Relaxed structures: BaMgS2O8

The amount of V in BaMgS2O8 was varied, by putting it in place of one S atom in cells of 36 and 24 atoms. In each cell the atoms and the lattice relaxed.

V substituting for S in BaMgS2O8 (R-3), 16.7% V, spin-polarized, relaxed in r2SCAN:
36
Lattice="-0.0208 -2.9035 7.3387 -0.0201 8.5602 -0.0579 -7.4485 4.2975 -0.0014" pbc="T T T"
Ba -7.434 4.289 0.031
Ba -2.45 4.295 -0.016
Ba -4.975 8.587 -0.04
O -5.118 5.784 0.335
O -2.441 1.426 0.494
O -7.439 10.016 0.461
S -2.46 1.41 1.982
V -4.938 5.653 1.999
S -7.437 9.976 1.951
O -3.305 5.725 2.34
O -1.06 1.556 2.445
O -3.297 2.533 2.44
O -5.678 4.216 2.407
O -0.645 4.418 2.372
O -0.733 6.854 2.435
O -3.042 8.672 2.354
O -6.034 10.002 2.402
O -5.848 7.132 2.544
Mg -2.429 7.093 3.587
Mg -5.003 2.798 3.664
Mg -0.118 2.889 3.716
O -4.324 7.366 4.628
O -1.437 -0.149 4.899
O -4.393 1.241 4.868
O -6.67 3.12 4.925
O -1.747 3.115 4.901
O -3.943 4.171 4.86
O -1.932 5.548 4.923
O -6.893 5.553 4.879
O -6.465 8.479 4.942
S -5.018 8.531 5.244
S -0.031 -0.022 5.349
S -2.552 4.275 5.345
O -4.863 8.442 6.719
O -0.046 0.008 6.837
O -2.571 4.249 6.831

V substituting for S in BaMgS2O8 (R-3), 16.7% V, spin-polarized, relaxed in PBEsol:
36
Lattice="0.0019 -2.838 7.3495 -0.0018 8.5075 -0.0025 -7.3689 4.2553 -0.0026" pbc="T T T"
Ba -2.466 4.283 0.003
Ba -4.935 8.484 0.013
O -4.932 5.659 0.264
O -2.437 1.414 0.491
O -7.365 9.943 0.496
S -2.45 1.416 1.985
V -4.917 5.667 1.955
S -7.368 9.933 1.99
O -3.264 2.575 2.435
O -5.662 4.207 2.418
O -0.684 4.439 2.444
O -3.269 5.752 2.394
O -5.803 7.056 2.409
O -3.056 8.643 2.433
O -1.045 1.537 2.452
O -0.727 6.884 2.456
O -5.958 9.951 2.453
Mg -4.936 2.795 3.701
Mg -0.021 2.879 3.696
Mg -2.411 7.087 3.685
O -1.415 -0.091 4.923
O -4.288 1.249 4.911
O -1.667 3.09 4.935
O -3.86 4.181 4.876
O -6.741 5.519 4.896
O -4.146 7.311 4.868
O -6.59 3.071 4.956
O -1.817 5.537 4.956
O -6.337 8.41 4.976
S -0.003 0.006 5.375
S -2.464 4.267 5.372
S -4.904 8.486 5.367
O -0.014 0.037 6.872
O -2.496 4.254 6.868
O -4.852 8.467 6.862
Ba -7.336 1.414 7.336

V substituting for S in BaMgS2O8 (R-3), 16.7% V, spin-polarized, relaxed in r2SCAN+D3(BJ):
36
Lattice="-0.0211 -2.8876 7.2648 -0.0197 8.5253 -0.0526 -7.4162 4.2797 0.0013" pbc="T T T"
Ba -7.402 4.271 0.034
O -5.082 5.754 0.314
O -7.407 9.975 0.439
O -2.434 1.421 0.468
S -7.406 9.937 1.927
S -2.452 1.407 1.954
V -4.915 5.632 1.978
O -0.65 4.401 2.348
O -3.283 5.691 2.324
O -3.043 8.638 2.332
O -1.052 1.542 2.418
O -3.281 2.535 2.412
O -5.669 4.202 2.385
O -0.73 6.837 2.406
O -6.003 9.96 2.378
O -5.82 7.115 2.511
Mg -4.981 2.791 3.631
Mg -2.419 7.067 3.558
Mg -0.116 2.877 3.679
O -4.307 7.328 4.598
O -4.361 1.237 4.825
O -3.93 4.166 4.82
O -6.85 5.532 4.839
O -1.435 -0.137 4.855
O -6.645 3.098 4.884
O -1.744 3.094 4.859
O -1.909 5.528 4.881
O -6.442 8.456 4.894
S -4.998 8.499 5.207
S -0.029 -0.021 5.306
S -2.539 4.26 5.304
O -4.854 8.414 6.681
O -0.043 0.008 6.792
O -2.557 4.235 6.788
Ba -2.466 1.39 7.244
Ba -4.974 5.666 7.229

V substituting for S in BaMgS2O8 (R-3), 25% V, spin-polarized, relaxed in r2SCAN:
24
Lattice="2.4624 -4.265 0 2.4624 4.265 0 -2.4624 -1.4217 14.8811" pbc="T T T"
O 2.462 1.422 0.336
V 2.462 1.422 2.017
O 1.635 -2.773 2.524
O 1.706 -0.03 2.524
O 1.583 2.803 2.524
Mg 2.462 -1.422 3.852
O 0.774 -1.178 5.059
O 3.518 -0.082 5.059
O 0.633 1.259 5.059
S 0 0 5.507
O 0 0 6.995
Ba 0 -2.843 7.493
O 2.462 -1.422 7.955
S 2.462 -1.422 9.444
O 1.861 -2.695 9.89
O -1.059 -1.306 9.89
O 1.661 -0.264 9.89
Mg 0 0 11.13
O 0.793 -4.005 12.34
O 0.61 -1.576 12.34
O 1.06 1.316 12.34
S 0 -2.843 12.791
O 0 -2.843 14.279
Ba 2.462 -1.422 14.774

V substituting for S in BaMgS2O8 (R-3), 25% V, spin-polarized, relaxed in PBEsol:
24
Lattice="2.4546 -4.2514 0 2.4546 4.2514 0 -2.4546 -1.4171 14.7941" pbc="T T T"
O 2.455 1.417 0.302
V 2.455 1.417 1.992
O 1.636 -2.777 2.485
O 1.686 -0.029 2.485
O 1.587 2.806 2.485
Mg 2.455 -1.417 3.807
O 0.767 -1.192 5.029
O 3.494 -0.068 5.029
O 0.649 1.26 5.029
S 0 0 5.478
O 0 0 6.974
Ba 0 -2.834 7.441
O 2.455 -1.417 7.88
S 2.455 -1.417 9.377
O 1.835 -2.69 9.825
O -1.042 -1.317 9.825
O 1.662 -0.244 9.825
Mg 0 0 11.071
O 0.784 -4.011 12.292
O 0.627 -1.567 12.292
O 1.044 1.326 12.292
S 0 -2.834 12.743
O 0 -2.834 14.241
Ba 2.455 -1.417 14.728

V substituting for S in BaMgS2O8 (R-3), 25% V, spin-polarized, relaxed in r2SCAN+D3(BJ):
24
Lattice="2.4528 -4.2484 0 2.4528 4.2484 0 -2.4528 -1.4161 14.723" pbc="T T T"
O 2.453 1.416 0.309
V 2.453 1.416 1.988
O 1.637 -2.77 2.487
O 1.688 -0.033 2.487
O 1.58 2.803 2.487
Mg 2.453 -1.416 3.809
O 0.765 -1.183 5.005
O 3.499 -0.071 5.005
O 0.642 1.254 5.005
S 0 0 5.454
O 0 0 6.939
Ba 0 -2.832 7.414
O 2.453 -1.416 7.849
S 2.453 -1.416 9.337
O 1.844 -2.685 9.783
O -1.05 -1.309 9.783
O 1.659 -0.254 9.783
Mg 0 0 11.016
O 0.785 -3.999 12.217
O 0.618 -1.57 12.217
O 1.05 1.32 12.217
S 0 -2.832 12.667
O 0 -2.832 14.154
Ba 2.453 -1.416 14.624
